Relaxed structures: AuPd4In

In AuPd4In, every Au atom was replaced by Co, Ni, Cu or Sn. Each began in the structure of AuPd4In, and the atoms and the lattice relaxed within its symmetry.

AuPd4In (Cmmm), relaxed in OFR2 (VASP):
{"group": "Cmmm", "cell": {"a": 4.125, "b": 11.186, "c": 4.1}, "sites": [["Au", "2a", 0, 0, 0], ["In", "2c", 0, 0.5, 0.5], ["Pd", "4i", 0, 0.3317, 0], ["Pd", "4j", 0, 0.1679, 0.5]]}

AuPd4In (Cmmm), relaxed in HSEsol (our DFT code):
{"group": "Cmmm", "cell": {"a": 4.167, "b": 10.817, "c": 4.146}, "sites": [["Au", "2a", 0, 0, 0], ["In", "2c", 0, 0.5, 0.5], ["Pd", "4i", 0, 0.3331, 0], ["Pd", "4j", 0, 0.1664, 0.5]]}

AuPd4In (Cmmm), relaxed in HSE06 (our DFT code) (doubtful: it relaxed to a cell whose proportions differ from the given one's by over 8%):
{"group": "Cmmm", "cell": {"a": 4.306, "b": 10.49, "c": 4.291}, "sites": [["Au", "2a", 0, 0, 0], ["In", "2c", 0, 0.5, 0.5], ["Pd", "4i", 0, 0.3337, 0], ["Pd", "4j", 0, 0.1651, 0.5]]}

CoPd4In (Cmmm), spin-polarized, relaxed in PBEsol (our DFT code):
{"group": "Cmmm", "cell": {"a": 3.95, "b": 11.292, "c": 3.951}, "sites": [["Co", "2a", 0, 0, 0], ["In", "2c", 0, 0.5, 0.5], ["Pd", "4i", 0, 0.3373, 0], ["Pd", "4j", 0, 0.1636, 0.5]]}

CoPd4In (Cmmm), spin-polarized, relaxed in r2SCAN+rVV10 (our DFT code):
{"group": "Cmmm", "cell": {"a": 4.033, "b": 11.157, "c": 3.991}, "sites": [["Co", "2a", 0, 0, 0], ["In", "2c", 0, 0.5, 0.5], ["Pd", "4i", 0, 0.3374, 0], ["Pd", "4j", 0, 0.1624, 0.5]]}

NiPd4In (Cmmm), spin-polarized, relaxed in PBEsol (our DFT code):
{"group": "Cmmm", "cell": {"a": 3.939, "b": 11.278, "c": 3.942}, "sites": [["In", "2c", 0, 0.5, 0.5], ["Ni", "2a", 0, 0, 0], ["Pd", "4i", 0, 0.3359, 0], ["Pd", "4j", 0, 0.1636, 0.5]]}

NiPd4In (Cmmm), spin-polarized, relaxed in r2SCAN+rVV10 (our DFT code):
{"group": "Cmmm", "cell": {"a": 3.986, "b": 11.158, "c": 3.983}, "sites": [["In", "2c", 0, 0.5, 0.5], ["Ni", "2a", 0, 0, 0], ["Pd", "4i", 0, 0.3371, 0], ["Pd", "4j", 0, 0.1626, 0.5]]}

CuPd4In (Cmmm), relaxed in PBEsol (our DFT code):
{"group": "Cmmm", "cell": {"a": 4.021, "b": 11.0, "c": 4.009}, "sites": [["Cu", "2a", 0, 0, 0], ["In", "2c", 0, 0.5, 0.5], ["Pd", "4i", 0, 0.3365, 0], ["Pd", "4j", 0, 0.1634, 0.5]]}

CuPd4In (Cmmm), relaxed in r2SCAN+rVV10 (our DFT code):
{"group": "Cmmm", "cell": {"a": 4.061, "b": 10.868, "c": 4.049}, "sites": [["Cu", "2a", 0, 0, 0], ["In", "2c", 0, 0.5, 0.5], ["Pd", "4i", 0, 0.3374, 0], ["Pd", "4j", 0, 0.1622, 0.5]]}

SnPd4In (Cmmm), unstable to distortion according to a learned potential, relaxed in PBEsol (our DFT code):
{"group": "Cmmm", "cell": {"a": 4.698, "b": 8.855, "c": 4.696}, "sites": [["In", "2c", 0, 0.5, 0.5], ["Pd", "4i", 0, 0.3386, 0], ["Pd", "4j", 0, 0.1615, 0.5], ["Sn", "2a", 0, 0, 0]]}

SnPd4In (Cmmm), unstable to distortion according to a learned potential, relaxed in OFR2 (VASP):
{"group": "Cmmm", "cell": {"a": 4.72, "b": 8.819, "c": 4.718}, "sites": [["In", "2c", 0, 0.5, 0.5], ["Pd", "4i", 0, 0.3386, 0], ["Pd", "4j", 0, 0.1615, 0.5], ["Sn", "2a", 0, 0, 0]]}

SnPd4In (Cmmm), unstable to distortion according to a learned potential, relaxed in r2SCAN+rVV10 (our DFT code):
{"group": "Cmmm", "cell": {"a": 4.708, "b": 8.875, "c": 4.706}, "sites": [["In", "2c", 0, 0.5, 0.5], ["Pd", "4i", 0, 0.3388, 0], ["Pd", "4j", 0, 0.1612, 0.5], ["Sn", "2a", 0, 0, 0]]}

SnPd4In (Cmmm), unstable to distortion according to a learned potential, relaxed in HSEsol (our DFT code):
{"group": "Cmmm", "cell": {"a": 4.67, "b": 8.831, "c": 4.679}, "sites": [["In", "2c", 0, 0.5, 0.5], ["Pd", "4i", 0, 0.3389, 0], ["Pd", "4j", 0, 0.1605, 0.5], ["Sn", "2a", 0, 0, 0]]}

SnPd4In (Cmmm), unstable to distortion according to a learned potential, relaxed in HSE06 (our DFT code):
{"group": "Cmmm", "cell": {"a": 4.721, "b": 8.92, "c": 4.734}, "sites": [["In", "2c", 0, 0.5, 0.5], ["Pd", "4i", 0, 0.3393, 0], ["Pd", "4j", 0, 0.16, 0.5], ["Sn", "2a", 0, 0, 0]]}

CoPd4In (Cmmm), held on the lattice of AuPd4In, spin-polarized, relaxed in r2SCAN (our DFT code):
{"group": "Cmmm", "cell": {"a": 4.181, "b": 11.093, "c": 4.157}, "sites": [["Co", "2a", 0, 0, 0], ["In", "2c", 0, 0.5, 0.5], ["Pd", "4i", 0, 0.339, 0], ["Pd", "4j", 0, 0.1613, 0.5]]}

CoPd4In (Cmmm), held on the lattice of AuPd4In, spin-polarized, relaxed in PBEsol (our DFT code):
{"group": "Cmmm", "cell": {"a": 4.115, "b": 11.173, "c": 4.092}, "sites": [["Co", "2a", 0, 0, 0], ["In", "2c", 0, 0.5, 0.5], ["Pd", "4i", 0, 0.3381, 0], ["Pd", "4j", 0, 0.1624, 0.5]]}

CoPd4In (Cmmm), held on the lattice of AuPd4In, spin-polarized, relaxed in r2SCAN+rVV10 (our DFT code):
{"group": "Cmmm", "cell": {"a": 4.151, "b": 11.085, "c": 4.127}, "sites": [["Co", "2a", 0, 0, 0], ["In", "2c", 0, 0.5, 0.5], ["Pd", "4i", 0, 0.3386, 0], ["Pd", "4j", 0, 0.1617, 0.5]]}
